HgSiS (Pmn21)

This crystal was built from HgGeSe (Pmn21) by replacing Ge by Si, then replacing Se by S.

How was it computed?
Structure relaxed by PBEsol in our DFT code. Relaxed separately: r2SCAN (our DFT code), SCAN+rVV10 (VASP) and the hybrid HSE06 (our DFT code).

Computing times, on virtual CPUs of a shared AMD EPYC server
Method | k-points | One run
PBEsol (our DFT code) | 12×6×8 | 1.8 min on 1 CPU
r2SCAN (our DFT code) | 12×6×8 | 1.9 min on 1 CPU
SCAN+rVV10 (VASP) | 12×6×8 | not given
HSE06 (our DFT code) | 11×6×8 | 78 s on 8 CPUs
RPA@r2SCAN (VASP) | n/a | not given
One run is the wall time to compute the 6-atom cell from scratch, at fixed geometry with those k-points, plus any analysis of its bands, orbitals and charges, which differs between methods. The RPA's time for a cell covers about twenty starts of its program, on the primitive cell and several k-meshes, which count as one run.

Spin-orbit coupling is left out of the properties listed below, though the crystal holds Hg. The formation energy's elemental references include the S8 molecule. SCAN+rVV10 is the meta-GGA SCAN with nonlocal correlation for dispersion forces. SCAN+rVV10 typically makes a semiconductor's gap 0.8 eV too narrow.

What does the calculation predict?
Property | Method and value
Band gap (eV) | PBEsol gives 0.00, r2SCAN gives 0.15, SCAN+rVV10 gives 0.00
Formation energy (eV/atom) | PBEsol gives −0.096, r2SCAN gives −0.038, SCAN+rVV10 gives −0.066, HSE06 gives −0.029
Volume per atom (Å³) | PBEsol gives 20.51, r2SCAN gives 23.51, SCAN+rVV10 gives 21.93, HSE06 gives 24.14
Bulk modulus (GPa) | r2SCAN gives 21, HSE06 gives 17
Shear modulus (GPa) | r2SCAN gives 9, HSE06 gives 11
Debye temperature from elasticity (K) | r2SCAN gives 140, HSE06 gives 154

It has no band gap in PBEsol. The machine-learned potential SevenNet-l3i5 has no result, as it relaxes the parent to another structure.

What is known of its stability?
At 0 K, PBEsol finds almost no stiffness against one strain, though local-orbital PBEsol in the program CP2K finds no imaginary vibration at the zone centre. The RPA's numerical error is about 5 meV per atom in a crystal with a clear gap and 15 in one without, or at times three times that, so it doesn't resolve smaller differences. In RPA@r2SCAN (VASP), at the PBEsol geometry and so with some strain energy, this crystal's formation energy from the elements is −0.051 eV/atom.

Where are the atoms?
The crystal is orthorhombic (Pmn21). Its primitive cell in extended XYZ format, in Å:
6
Lattice="-3.2847 0 0 0 7.3232 0 0 0 -5.1155" pbc="T T T"
Si 0 4.531 -2.573
Si -1.642 2.792 -0.016
S 0 4.434 -4.903
S -1.642 2.89 -2.345
Hg 0 0.441 -5.065
Hg -1.642 6.882 -2.507